Relaxed structures: K3ScV2O8

In K3ScV2O8, every Sc atom was replaced by Y or Lu. Each began in the structure of K3ScV2O8, and the atoms and the lattice relaxed within its symmetry.

K3ScV2O8 (P-3m1), relaxed in HSE06 (our DFT code):
{"group": "P-3m1", "cell": {"a": 5.765, "c": 7.493}, "sites": [["K", "1a", 0, 0, 0], ["K", "2d", "1/3", "2/3", 0.3081], ["O", "2d", "1/3", "2/3", 0.962], ["O", "6i", 0.1712, 0.3423, 0.6654], ["Sc", "1b", 0, 0, 0.5], ["V", "2d", "1/3", "2/3", 0.7444]]}

K3ScV2O8 (P-3m1), relaxed in PBEsol (our DFT code):
{"group": "P-3m1", "cell": {"a": 5.741, "c": 7.403}, "sites": [["K", "1a", 0, 0, 0], ["K", "2d", "1/3", "2/3", 0.3164], ["O", "2d", "1/3", "2/3", 0.9722], ["O", "6i", 0.1699, 0.3398, 0.6679], ["Sc", "1b", 0, 0, 0.5], ["V", "2d", "1/3", "2/3", 0.7498]]}

K3ScV2O8 (P-3m1), relaxed in BEEF-vdW (VASP):
{"group": "P-3m1", "cell": {"a": 5.857, "c": 7.631}, "sites": [["K", "1a", 0, 0, 0], ["K", "2d", "1/3", "2/3", 0.3073], ["O", "2d", "1/3", "2/3", 0.9619], ["O", "6i", 0.1707, 0.3413, 0.6645], ["Sc", "1b", 0, 0, 0.5], ["V", "2d", "1/3", "2/3", 0.7434]]}

K3ScV2O8 (P-3m1), relaxed in r2SCAN+SOC (our DFT code):
{"group": "P-3m1", "cell": {"a": 5.755, "c": 7.422}, "sites": [["K", "1a", 0, 0, 0], ["K", "2d", "1/3", "2/3", 0.317], ["O", "2d", "1/3", "2/3", 0.9717], ["O", "6i", 0.1704, 0.3408, 0.6681], ["Sc", "1b", 0, 0, 0.5], ["V", "2d", "1/3", "2/3", 0.7502]]}

K3YV2O8 (P-3m1), relaxed in HSE06 (our DFT code):
{"group": "P-3m1", "cell": {"a": 5.93, "c": 7.598}, "sites": [["K", "1a", 0, 0, 0], ["K", "2d", "1/3", "2/3", 0.3079], ["O", "2d", "1/3", "2/3", 0.9694], ["O", "6i", 0.1758, 0.3516, 0.6761], ["V", "2d", "1/3", "2/3", 0.7548], ["Y", "1b", 0, 0, 0.5]]}

K3YV2O8 (P-3m1), relaxed in PBEsol (our DFT code):
{"group": "P-3m1", "cell": {"a": 5.903, "c": 7.508}, "sites": [["K", "1a", 0, 0, 0], ["K", "2d", "1/3", "2/3", 0.3162], ["O", "2d", "1/3", "2/3", 0.9791], ["O", "6i", 0.1745, 0.3489, 0.6785], ["V", "2d", "1/3", "2/3", 0.7598], ["Y", "1b", 0, 0, 0.5]]}

K3YV2O8 (P-3m1), relaxed in BEEF-vdW (VASP):
{"group": "P-3m1", "cell": {"a": 6.019, "c": 7.729}, "sites": [["K", "1a", 0, 0, 0], ["K", "2d", "1/3", "2/3", 0.3077], ["O", "2d", "1/3", "2/3", 0.9692], ["O", "6i", 0.1752, 0.3505, 0.6747], ["V", "2d", "1/3", "2/3", 0.7535], ["Y", "1b", 0, 0, 0.5]]}

K3YV2O8 (P-3m1), relaxed in r2SCAN+SOC (our DFT code):
{"group": "P-3m1", "cell": {"a": 5.919, "c": 7.524}, "sites": [["K", "1a", 0, 0, 0], ["K", "2d", "1/3", "2/3", 0.3178], ["O", "2d", "1/3", "2/3", 0.9794], ["O", "6i", 0.1751, 0.3501, 0.679], ["V", "2d", "1/3", "2/3", 0.7608], ["Y", "1b", 0, 0, 0.5]]}

K3LuV2O8 (P-3m1), relaxed in HSE06 (our DFT code):
{"group": "P-3m1", "cell": {"a": 5.888, "c": 7.568}, "sites": [["K", "1a", 0, 0, 0], ["K", "2d", "1/3", "2/3", 0.3084], ["Lu", "1b", 0, 0, 0.5], ["O", "2d", "1/3", "2/3", 0.9676], ["O", "6i", 0.1747, 0.3493, 0.6733], ["V", "2d", "1/3", "2/3", 0.7522]]}

K3LuV2O8 (P-3m1), relaxed in PBEsol (our DFT code):
{"group": "P-3m1", "cell": {"a": 5.853, "c": 7.472}, "sites": [["K", "1a", 0, 0, 0], ["K", "2d", "1/3", "2/3", 0.3165], ["Lu", "1b", 0, 0, 0.5], ["O", "2d", "1/3", "2/3", 0.9771], ["O", "6i", 0.1731, 0.3462, 0.6751], ["V", "2d", "1/3", "2/3", 0.7567]]}

K3LuV2O8 (P-3m1), relaxed in BEEF-vdW (VASP):
{"group": "P-3m1", "cell": {"a": 5.974, "c": 7.7}, "sites": [["K", "1a", 0, 0, 0], ["K", "2d", "1/3", "2/3", 0.3078], ["Lu", "1b", 0, 0, 0.5], ["O", "2d", "1/3", "2/3", 0.9674], ["O", "6i", 0.174, 0.348, 0.672], ["V", "2d", "1/3", "2/3", 0.751]]}

K3LuV2O8 (P-3m1), relaxed in r2SCAN+SOC (our DFT code):
{"group": "P-3m1", "cell": {"a": 5.863, "c": 7.486}, "sites": [["K", "1a", 0, 0, 0], ["K", "2d", "1/3", "2/3", 0.3179], ["Lu", "1b", 0, 0, 0.5], ["O", "2d", "1/3", "2/3", 0.9769], ["O", "6i", 0.1735, 0.347, 0.6752], ["V", "2d", "1/3", "2/3", 0.7573]]}

K3YV2O8 (P-3m1), held on the lattice of K3ScV2O8, relaxed in HSE06 (our DFT code):
{"group": "P-3m1", "cell": {"a": 5.765, "c": 7.494}, "sites": [["K", "1a", 0, 0, 0], ["K", "2d", "1/3", "2/3", 0.3201], ["O", "2d", "1/3", "2/3", 0.9846], ["O", "6i", 0.1736, 0.3472, 0.6836], ["V", "2d", "1/3", "2/3", 0.7673], ["Y", "1b", 0, 0, 0.5]]}

K3YV2O8 (P-3m1), held on the lattice of K3ScV2O8, relaxed in PBEsol (our DFT code):
{"group": "P-3m1", "cell": {"a": 5.741, "c": 7.403}, "sites": [["K", "1a", 0, 0, 0], ["K", "2d", "1/3", "2/3", 0.3288], ["O", "2d", "1/3", "2/3", 0.9949], ["O", "6i", 0.1723, 0.3447, 0.6864], ["V", "2d", "1/3", "2/3", 0.7728], ["Y", "1b", 0, 0, 0.5]]}

K3YV2O8 (P-3m1), held on the lattice of K3ScV2O8, relaxed in r2SCAN (our DFT code):
{"group": "P-3m1", "cell": {"a": 5.755, "c": 7.422}, "sites": [["K", "1a", 0, 0, 0], ["K", "2d", "1/3", "2/3", 0.33], ["O", "2d", "1/3", "2/3", 0.9948], ["O", "6i", 0.1729, 0.3459, 0.6867], ["V", "2d", "1/3", "2/3", 0.7734], ["Y", "1b", 0, 0, 0.5]]}

K3YV2O8 (P-3m1), held on the lattice of K3ScV2O8, relaxed in BEEF-vdW (VASP):
{"group": "P-3m1", "cell": {"a": 5.857, "c": 7.631}, "sites": [["K", "1a", 0, 0, 0], ["K", "2d", "1/3", "2/3", 0.3184], ["O", "2d", "1/3", "2/3", 0.9829], ["O", "6i", 0.1732, 0.3463, 0.6816], ["V", "2d", "1/3", "2/3", 0.7649], ["Y", "1b", 0, 0, 0.5]]}

K3YV2O8 (P-3m1), held on the lattice of K3ScV2O8, relaxed in r2SCAN+SOC (our DFT code):
{"group": "P-3m1", "cell": {"a": 5.755, "c": 7.422}, "sites": [["K", "1a", 0, 0, 0], ["K", "2d", "1/3", "2/3", 0.33], ["O", "2d", "1/3", "2/3", 0.9948], ["O", "6i", 0.1729, 0.3459, 0.6867], ["V", "2d", "1/3", "2/3", 0.7734], ["Y", "1b", 0, 0, 0.5]]}
